Relaxed structures: GaAl2PAs2

Biaxial strain was applied to GaAl2PAs2 in the (001) plane. Positive strain is tensile. Indices refer to the conventional cell of the ordered crystal (I-4m2). The atoms and the rest of the lattice relaxed, so that the only stress is the imposed one.

GaAl2PAs2 (I-4m2), +1.2% biaxial strain in the (001) plane, relaxed in PBEsol (Quantum ESPRESSO):
{"group": "I-4m2", "cell": {"a": 4.013, "c": 16.565}, "sites": [["Al", "4e", 0, 0, 0.3293], ["As", "4f", 0, 0.5, 0.5854], ["Ga", "2a", 0, 0, 0], ["P", "2c", 0, 0.5, 0.25]]}

GaAl2PAs2 (I-4m2), +1.2% biaxial strain in the (001) plane, relaxed in r2SCAN (VASP):
{"group": "I-4m2", "cell": {"a": 4.014, "c": 16.589}, "sites": [["Al", "4e", 0, 0, 0.3295], ["As", "4f", 0, 0.5, 0.5855], ["Ga", "2a", 0, 0, 0], ["P", "2c", 0, 0.5, 0.25]]}

GaAl2PAs2 (I-4m2), +2.4% biaxial strain in the (001) plane, relaxed in PBEsol (Quantum ESPRESSO):
{"group": "I-4m2", "cell": {"a": 4.061, "c": 16.356}, "sites": [["Al", "4e", 0, 0, 0.3292], ["As", "4f", 0, 0.5, 0.5856], ["Ga", "2a", 0, 0, 0], ["P", "2c", 0, 0.5, 0.25]]}

GaAl2PAs2 (I-4m2), +2.4% biaxial strain in the (001) plane, relaxed in r2SCAN (VASP):
{"group": "I-4m2", "cell": {"a": 4.061, "c": 16.391}, "sites": [["Al", "4e", 0, 0, 0.3294], ["As", "4f", 0, 0.5, 0.5857], ["Ga", "2a", 0, 0, 0], ["P", "2c", 0, 0.5, 0.25]]}

GaAl2PAs2 (I-4m2), +3.6% biaxial strain in the (001) plane, relaxed in PBEsol (Quantum ESPRESSO):
{"group": "I-4m2", "cell": {"a": 4.108, "c": 16.14}, "sites": [["Al", "4e", 0, 0, 0.329], ["As", "4f", 0, 0.5, 0.5859], ["Ga", "2a", 0, 0, 0], ["P", "2c", 0, 0.5, 0.25]]}

GaAl2PAs2 (I-4m2), +3.6% biaxial strain in the (001) plane, relaxed in r2SCAN (VASP):
{"group": "I-4m2", "cell": {"a": 4.109, "c": 16.192}, "sites": [["Al", "4e", 0, 0, 0.3293], ["As", "4f", 0, 0.5, 0.5859], ["Ga", "2a", 0, 0, 0], ["P", "2c", 0, 0.5, 0.25]]}

GaAl2PAs2 (I-4m2), +3.6% biaxial strain in the (001) plane, other dimensions held, relaxed in PBEsol (Quantum ESPRESSO):
{"group": "I-4m2", "cell": {"a": 4.108, "c": 16.768}, "sites": [["Al", "4e", 0, 0, 0.3293], ["As", "4f", 0, 0.5, 0.5856], ["Ga", "2a", 0, 0, 0], ["P", "2c", 0, 0.5, 0.25]]}

GaAl2PAs2 (I-4m2), +3.6% biaxial strain in the (001) plane, other dimensions held, relaxed in r2SCAN (VASP):
{"group": "I-4m2", "cell": {"a": 4.109, "c": 16.783}, "sites": [["Al", "4e", 0, 0, 0.3295], ["As", "4f", 0, 0.5, 0.5857], ["Ga", "2a", 0, 0, 0], ["P", "2c", 0, 0.5, 0.25]]}
